Relaxed structures: Cr3GeN

Films of Cr3GeN with (100) faces were cut to different thicknesses. Each has the bulk's composition, and bare surfaces. The in-plane lattice was held at the bulk's, and all atoms relaxed.

Cr3GeN (P-421m), relaxed in PBE (GPAW):
{"group": "P-42_1m", "cell": {"a": 5.294, "c": 3.994}, "sites": [["Cr", "2b", 0, 0, 0.5], ["Cr", "4e", 0.2069, 0.7069, 0.9197], ["Ge", "2c", 0, 0.5, 0.4436], ["N", "2a", 0, 0, 0]]}

The (100) surface of Cr3GeN (P-421m), 5.3 Å film, relaxed in PBE (GPAW) (doubtful):
10
Lattice="5.2941 0 0 0 3.9944 0 0 0 17.8352" pbc="T T F"
Ge 2.38 1.997 6.897
Cr 3.7 0 6.997
N 0.006 0 7.833
Cr 5.293 1.997 8.212
Cr 1.856 0 8.27
Cr 4.503 0 9.565
Cr 2.646 1.997 9.623
N 2.653 0 10.003
Cr 1.053 0 10.838
Ge 5.027 1.997 10.938

The (100) surface of Cr3GeN (P-421m), 7.9 Å film, relaxed in PBE (GPAW) (doubtful):
15
Lattice="5.2941 0 0 0 3.9944 0 0 0 20.4806" pbc="T T F"
Cr 3.739 0.269 6.932
Ge 2.559 2.25 7.491
N 0.117 3.892 7.479
Cr 0.01 1.953 7.774
Cr 1.564 0.299 8.639
Cr 4.181 3.828 9.091
Ge 0 1.85 10.24
Cr 2.647 2.002 10.24
N 2.647 3.99 10.24
Cr 1.113 3.828 11.39
Cr 3.73 0.299 11.841
Cr 5.284 1.953 12.706
Ge 2.735 2.25 12.99
N 5.177 3.892 13.002
Cr 1.555 0.269 13.549

The (100) surface of Cr3GeN (P-421m), 10.6 Å film, relaxed in PBE (GPAW) (doubtful):
20
Lattice="5.2941 0 0 0 3.9944 0 0 0 23.1261" pbc="T T F"
Cr 3.742 0.212 6.938
Ge 2.558 2.197 7.495
N 0.128 3.826 7.469
Cr 5.289 1.889 7.765
Cr 1.564 0.263 8.632
Cr 4.193 3.738 9.079
N 2.651 3.961 10.233
Ge 5.273 1.778 10.26
Cr 2.616 1.966 10.257
Cr 1.103 3.704 11.331
Cr 3.75 0.29 11.795
N 0.004 0.033 12.893
Cr 5.264 2.028 12.869
Ge 2.626 2.216 12.867
Cr 1.546 0.256 14.048
Cr 4.211 3.731 14.494
Cr 2.642 2.105 15.361
Ge 5.206 1.797 15.632
N 2.775 0.168 15.657
Cr 1.095 3.782 16.188
